Relaxed structures: Ca2RuPdZn

In Ca2RuPdZn, every Ca atom was replaced by Mg, Sr or Ba. Each began in the structure of Ca2RuPdZn, and the atoms and the lattice relaxed within its symmetry.

Ca2RuPdZn (Imm2), relaxed in r2SCAN (VASP):
{"group": "Imm2", "cell": {"a": 4.162, "b": 8.773, "c": 5.668}, "sites": [["Ca", "4d", 0, 0.2966, 0.9969], ["Pd", "2a", 0, 0, 0.2659], ["Ru", "2a", 0, 0, 0.7414], ["Zn", "2b", 0, 0.5, 0.4829]]}

Ca2RuPdZn (Imm2), relaxed in SOGGA11 (VASP):
{"group": "Imm2", "cell": {"a": 4.358, "b": 9.214, "c": 5.555}, "sites": [["Ca", "4d", 0, 0.3005, 0.996], ["Pd", "2a", 0, 0, 0.2663], ["Ru", "2a", 0, 0, 0.7446], ["Zn", "2b", 0, 0.5, 0.4811]]}

Mg2RuPdZn (Imm2), relaxed in PBEsol (VASP):
{"group": "Imm2", "cell": {"a": 3.706, "b": 7.638, "c": 5.872}, "sites": [["Mg", "4d", 0, 0.292, 0.9983], ["Pd", "2a", 0, 0, 0.2732], ["Ru", "2a", 0, 0, 0.7222], ["Zn", "2b", 0, 0.5, 0.4919]]}

Mg2RuPdZn (Imm2), relaxed in SOGGA11 (VASP):
{"group": "Imm2", "cell": {"a": 3.844, "b": 7.914, "c": 5.835}, "sites": [["Mg", "4d", 0, 0.2918, 0.9981], ["Pd", "2a", 0, 0, 0.2745], ["Ru", "2a", 0, 0, 0.7222], ["Zn", "2b", 0, 0.5, 0.4909]]}

Sr2RuPdZn (Imm2), relaxed in PBEsol (VASP):
{"group": "Imm2", "cell": {"a": 4.29, "b": 9.258, "c": 5.649}, "sites": [["Pd", "2a", 0, 0, 0.2615], ["Ru", "2a", 0, 0, 0.7493], ["Sr", "4d", 0, 0.3003, 0.9956], ["Zn", "2b", 0, 0.5, 0.4821]]}

Sr2RuPdZn (Imm2), relaxed in SOGGA11 (VASP):
{"group": "Imm2", "cell": {"a": 4.507, "b": 9.866, "c": 5.658}, "sites": [["Pd", "2a", 0, 0, 0.264], ["Ru", "2a", 0, 0, 0.7568], ["Sr", "4d", 0, 0.3044, 0.9927], ["Zn", "2b", 0, 0.5, 0.478]]}

Ba2RuPdZn (Imm2), relaxed in PBEsol (VASP):
{"group": "Imm2", "cell": {"a": 4.32, "b": 9.567, "c": 5.808}, "sites": [["Ba", "4d", 0, 0.3041, 0.998], ["Pd", "2a", 0, 0, 0.2491], ["Ru", "2a", 0, 0, 0.7556], ["Zn", "2b", 0, 0.5, 0.4833]]}

Ba2RuPdZn (Imm2), relaxed in SOGGA11 (VASP):
{"group": "Imm2", "cell": {"a": 4.496, "b": 9.921, "c": 5.853}, "sites": [["Ba", "4d", 0, 0.3056, 0.9919], ["Pd", "2a", 0, 0, 0.255], ["Ru", "2a", 0, 0, 0.7662], ["Zn", "2b", 0, 0.5, 0.479]]}

Ba2RuPdZn (Imm2), held on the lattice of Ca2RuPdZn, relaxed in r2SCAN (VASP):
{"group": "Imm2", "cell": {"a": 4.162, "b": 8.773, "c": 5.668}, "sites": [["Ba", "4d", 0, 0.3005, 0.002], ["Pd", "2a", 0, 0, 0.2499], ["Ru", "2a", 0, 0, 0.7436], ["Zn", "2b", 0, 0.5, 0.4866]]}

Ba2RuPdZn (Imm2), held on the lattice of Ca2RuPdZn, relaxed in PBEsol (VASP):
{"group": "Imm2", "cell": {"a": 4.164, "b": 8.68, "c": 5.575}, "sites": [["Ba", "4d", 0, 0.3007, 0.0016], ["Pd", "2a", 0, 0, 0.2502], ["Ru", "2a", 0, 0, 0.7425], ["Zn", "2b", 0, 0.5, 0.488]]}

Ba2RuPdZn (Imm2), held on the lattice of Ca2RuPdZn, relaxed in SOGGA11 (VASP):
{"group": "Imm2", "cell": {"a": 4.358, "b": 9.214, "c": 5.555}, "sites": [["Ba", "4d", 0, 0.2989, 0.9986], ["Pd", "2a", 0, 0, 0.2581], ["Ru", "2a", 0, 0, 0.7442], ["Zn", "2b", 0, 0.5, 0.4843]]}
